Relaxed structures: HfZrW2C4

In HfZrW2C4, every Hf atom was replaced by Ti, Nb, Mo or Ta. Each began in the structure of HfZrW2C4, and the atoms and the lattice relaxed within its symmetry.

HfZrW2C4 (P2/m), relaxed in PBEsol:
{"group": "P2/m", "cell": {"a": 5.471, "b": 3.155, "c": 5.486, "beta": 109.39}, "sites": [["C", "2m", 0.247, 0, 0.7355], ["C", "2n", 0.2571, 0.5, 0.266], ["Hf", "1e", 0.5, 0.5, 0], ["W", "1f", 0, 0.5, 0.5], ["W", "1g", 0.5, 0, 0.5], ["Zr", "1a", 0, 0, 0]]}

HfZrW2C4 (P2/m), relaxed in r2SCAN+SOC:
{"group": "P2/m", "cell": {"a": 5.503, "b": 3.174, "c": 5.517, "beta": 109.4}, "sites": [["C", "2m", 0.2474, 0, 0.7358], ["C", "2n", 0.2575, 0.5, 0.2659], ["Hf", "1e", 0.5, 0.5, 0], ["W", "1f", 0, 0.5, 0.5], ["W", "1g", 0.5, 0, 0.5], ["Zr", "1a", 0, 0, 0]]}

HfZrW2C4 (P2/m), relaxed in HSE06:
{"group": "P2/m", "cell": {"a": 5.479, "b": 3.16, "c": 5.504, "beta": 109.41}, "sites": [["C", "2m", 0.2463, 0, 0.7354], ["C", "2n", 0.257, 0.5, 0.2657], ["Hf", "1e", 0.5, 0.5, 0], ["W", "1f", 0, 0.5, 0.5], ["W", "1g", 0.5, 0, 0.5], ["Zr", "1a", 0, 0, 0]]}

HfZrW2C4 (P2/m), relaxed in HISS:
{"group": "P2/m", "cell": {"a": 5.461, "b": 3.15, "c": 5.49, "beta": 109.42}, "sites": [["C", "2m", 0.2462, 0, 0.7353], ["C", "2n", 0.2572, 0.5, 0.2659], ["Hf", "1e", 0.5, 0.5, 0], ["W", "1f", 0, 0.5, 0.5], ["W", "1g", 0.5, 0, 0.5], ["Zr", "1a", 0, 0, 0]]}

TiZrW2C4 (P2/m), relaxed in PBEsol:
{"group": "P2/m", "cell": {"a": 5.378, "b": 3.108, "c": 5.411, "beta": 109.3}, "sites": [["C", "2m", 0.2557, 0, 0.7439], ["C", "2n", 0.2618, 0.5, 0.261], ["Ti", "1e", 0.5, 0.5, 0], ["W", "1f", 0, 0.5, 0.5], ["W", "1g", 0.5, 0, 0.5], ["Zr", "1a", 0, 0, 0]]}

TiZrW2C4 (P2/m), relaxed in r2SCAN+SOC:
{"group": "P2/m", "cell": {"a": 5.411, "b": 3.126, "c": 5.445, "beta": 109.28}, "sites": [["C", "2m", 0.2554, 0, 0.7431], ["C", "2n", 0.2621, 0.5, 0.2614], ["Ti", "1e", 0.5, 0.5, 0], ["W", "1f", 0, 0.5, 0.5], ["W", "1g", 0.5, 0, 0.5], ["Zr", "1a", 0, 0, 0]]}

TiZrW2C4 (P2/m), relaxed in HSE06:
{"group": "P2/m", "cell": {"a": 5.38, "b": 3.109, "c": 5.422, "beta": 109.31}, "sites": [["C", "2m", 0.2563, 0, 0.7447], ["C", "2n", 0.2621, 0.5, 0.26], ["Ti", "1e", 0.5, 0.5, 0], ["W", "1f", 0, 0.5, 0.5], ["W", "1g", 0.5, 0, 0.5], ["Zr", "1a", 0, 0, 0]]}

TiZrW2C4 (P2/m), relaxed in HISS:
{"group": "P2/m", "cell": {"a": 5.362, "b": 3.098, "c": 5.406, "beta": 109.33}, "sites": [["C", "2m", 0.2565, 0, 0.7446], ["C", "2n", 0.2625, 0.5, 0.2601], ["Ti", "1e", 0.5, 0.5, 0], ["W", "1f", 0, 0.5, 0.5], ["W", "1g", 0.5, 0, 0.5], ["Zr", "1a", 0, 0, 0]]}

NbZrW2C4 (P2/m), unstable to distortion according to a learned potential, relaxed in PBEsol:
{"group": "P2/m", "cell": {"a": 5.425, "b": 3.139, "c": 5.441, "beta": 109.46}, "sites": [["C", "2m", 0.261, 0, 0.7494], ["C", "2n", 0.2639, 0.5, 0.2589], ["Nb", "1f", 0, 0.5, 0.5], ["W", "1e", 0.5, 0.5, 0], ["W", "1g", 0.5, 0, 0.5], ["Zr", "1a", 0, 0, 0]]}

NbZrW2C4 (P2/m), unstable to distortion according to a learned potential, relaxed in r2SCAN+SOC:
{"group": "P2/m", "cell": {"a": 5.456, "b": 3.159, "c": 5.474, "beta": 109.46}, "sites": [["C", "2m", 0.2612, 0, 0.7493], ["C", "2n", 0.264, 0.5, 0.259], ["Nb", "1f", 0, 0.5, 0.5], ["W", "1e", 0.5, 0.5, 0], ["W", "1g", 0.5, 0, 0.5], ["Zr", "1a", 0, 0, 0]]}

NbZrW2C4 (P2/m), unstable to distortion according to a learned potential, relaxed in HSE06:
{"group": "P2/m", "cell": {"a": 5.426, "b": 3.144, "c": 5.441, "beta": 109.43}, "sites": [["C", "2m", 0.2604, 0, 0.7486], ["C", "2n", 0.2629, 0.5, 0.2588], ["Nb", "1f", 0, 0.5, 0.5], ["W", "1e", 0.5, 0.5, 0], ["W", "1g", 0.5, 0, 0.5], ["Zr", "1a", 0, 0, 0]]}

NbZrW2C4 (P2/m), unstable to distortion according to a learned potential, relaxed in HISS:
{"group": "P2/m", "cell": {"a": 5.408, "b": 3.134, "c": 5.423, "beta": 109.43}, "sites": [["C", "2m", 0.2603, 0, 0.7484], ["C", "2n", 0.2629, 0.5, 0.2589], ["Nb", "1f", 0, 0.5, 0.5], ["W", "1e", 0.5, 0.5, 0], ["W", "1g", 0.5, 0, 0.5], ["Zr", "1a", 0, 0, 0]]}

MoZrW2C4 (P2/m), unstable to distortion according to a learned potential, relaxed in PBEsol:
{"group": "P2/m", "cell": {"a": 5.386, "b": 3.122, "c": 5.409, "beta": 109.46}, "sites": [["C", "2m", 0.2532, 0, 0.7406], ["C", "2n", 0.2597, 0.5, 0.263], ["Mo", "1e", 0.5, 0.5, 0], ["W", "1f", 0, 0.5, 0.5], ["W", "1g", 0.5, 0, 0.5], ["Zr", "1a", 0, 0, 0]]}

MoZrW2C4 (P2/m), unstable to distortion according to a learned potential, relaxed in r2SCAN+SOC:
{"group": "P2/m", "cell": {"a": 5.418, "b": 3.138, "c": 5.447, "beta": 109.46}, "sites": [["C", "2m", 0.2525, 0, 0.739], ["C", "2n", 0.2596, 0.5, 0.264], ["Mo", "1e", 0.5, 0.5, 0], ["W", "1f", 0, 0.5, 0.5], ["W", "1g", 0.5, 0, 0.5], ["Zr", "1a", 0, 0, 0]]}

MoZrW2C4 (P2/m), unstable to distortion according to a learned potential, relaxed in HSE06:
{"group": "P2/m", "cell": {"a": 5.388, "b": 3.117, "c": 5.419, "beta": 109.42}, "sites": [["C", "2m", 0.2524, 0, 0.7397], ["C", "2n", 0.2594, 0.5, 0.2635], ["Mo", "1e", 0.5, 0.5, 0], ["W", "1f", 0, 0.5, 0.5], ["W", "1g", 0.5, 0, 0.5], ["Zr", "1a", 0, 0, 0]]}

MoZrW2C4 (P2/m), unstable to distortion according to a learned potential, relaxed in HISS:
{"group": "P2/m", "cell": {"a": 5.368, "b": 3.106, "c": 5.405, "beta": 109.48}, "sites": [["C", "2m", 0.2518, 0, 0.7387], ["C", "2n", 0.2593, 0.5, 0.2644], ["Mo", "1e", 0.5, 0.5, 0], ["W", "1f", 0, 0.5, 0.5], ["W", "1g", 0.5, 0, 0.5], ["Zr", "1a", 0, 0, 0]]}

TaZrW2C4 (P2/m), unstable to distortion according to a learned potential, relaxed in PBEsol:
{"group": "P2/m", "cell": {"a": 5.411, "b": 3.14, "c": 5.445, "beta": 109.52}, "sites": [["C", "2m", 0.2579, 0, 0.747], ["C", "2n", 0.2622, 0.5, 0.2598], ["Ta", "1f", 0, 0.5, 0.5], ["W", "1e", 0.5, 0.5, 0], ["W", "1g", 0.5, 0, 0.5], ["Zr", "1a", 0, 0, 0]]}

TaZrW2C4 (P2/m), unstable to distortion according to a learned potential, relaxed in r2SCAN+SOC:
{"group": "P2/m", "cell": {"a": 5.436, "b": 3.158, "c": 5.478, "beta": 109.51}, "sites": [["C", "2m", 0.2571, 0, 0.7461], ["C", "2n", 0.2617, 0.5, 0.2603], ["Ta", "1f", 0, 0.5, 0.5], ["W", "1e", 0.5, 0.5, 0], ["W", "1g", 0.5, 0, 0.5], ["Zr", "1a", 0, 0, 0]]}

TaZrW2C4 (P2/m), unstable to distortion according to a learned potential, relaxed in HSE06:
{"group": "P2/m", "cell": {"a": 5.415, "b": 3.146, "c": 5.449, "beta": 109.5}, "sites": [["C", "2m", 0.2572, 0, 0.7463], ["C", "2n", 0.2612, 0.5, 0.2597], ["Ta", "1f", 0, 0.5, 0.5], ["W", "1e", 0.5, 0.5, 0], ["W", "1g", 0.5, 0, 0.5], ["Zr", "1a", 0, 0, 0]]}

TaZrW2C4 (P2/m), unstable to distortion according to a learned potential, relaxed in HISS:
{"group": "P2/m", "cell": {"a": 5.398, "b": 3.135, "c": 5.431, "beta": 109.5}, "sites": [["C", "2m", 0.2571, 0, 0.7461], ["C", "2n", 0.2611, 0.5, 0.26], ["Ta", "1f", 0, 0.5, 0.5], ["W", "1e", 0.5, 0.5, 0], ["W", "1g", 0.5, 0, 0.5], ["Zr", "1a", 0, 0, 0]]}

NbZrW2C4 (P2/m), held on the lattice of HfZrW2C4, relaxed in r2SCAN:
{"group": "P2/m", "cell": {"a": 5.505, "b": 3.175, "c": 5.519, "beta": 109.4}, "sites": [["C", "2m", 0.2505, 0, 0.7384], ["C", "2n", 0.2591, 0.5, 0.2643], ["Nb", "1e", 0.5, 0.5, 0], ["W", "1f", 0, 0.5, 0.5], ["W", "1g", 0.5, 0, 0.5], ["Zr", "1a", 0, 0, 0]]}

NbZrW2C4 (P2/m), held on the lattice of HfZrW2C4, relaxed in PBEsol:
{"group": "P2/m", "cell": {"a": 5.471, "b": 3.155, "c": 5.486, "beta": 109.39}, "sites": [["C", "2m", 0.2505, 0, 0.7385], ["C", "2n", 0.2591, 0.5, 0.2643], ["Nb", "1e", 0.5, 0.5, 0], ["W", "1f", 0, 0.5, 0.5], ["W", "1g", 0.5, 0, 0.5], ["Zr", "1a", 0, 0, 0]]}

NbZrW2C4 (P2/m), held on the lattice of HfZrW2C4, relaxed in r2SCAN+SOC:
{"group": "P2/m", "cell": {"a": 5.503, "b": 3.174, "c": 5.517, "beta": 109.4}, "sites": [["C", "2m", 0.2506, 0, 0.7384], ["C", "2n", 0.2592, 0.5, 0.2644], ["Nb", "1e", 0.5, 0.5, 0], ["W", "1f", 0, 0.5, 0.5], ["W", "1g", 0.5, 0, 0.5], ["Zr", "1a", 0, 0, 0]]}

NbZrW2C4 (P2/m), held on the lattice of HfZrW2C4, relaxed in HSE06:
{"group": "P2/m", "cell": {"a": 5.48, "b": 3.16, "c": 5.504, "beta": 109.41}, "sites": [["C", "2m", 0.2513, 0, 0.739], ["C", "2n", 0.259, 0.5, 0.2635], ["Nb", "1e", 0.5, 0.5, 0], ["W", "1f", 0, 0.5, 0.5], ["W", "1g", 0.5, 0, 0.5], ["Zr", "1a", 0, 0, 0]]}

NbZrW2C4 (P2/m), held on the lattice of HfZrW2C4, relaxed in HISS:
{"group": "P2/m", "cell": {"a": 5.461, "b": 3.15, "c": 5.49, "beta": 109.42}, "sites": [["C", "2m", 0.2515, 0, 0.739], ["C", "2n", 0.2592, 0.5, 0.2635], ["Nb", "1e", 0.5, 0.5, 0], ["W", "1f", 0, 0.5, 0.5], ["W", "1g", 0.5, 0, 0.5], ["Zr", "1a", 0, 0, 0]]}
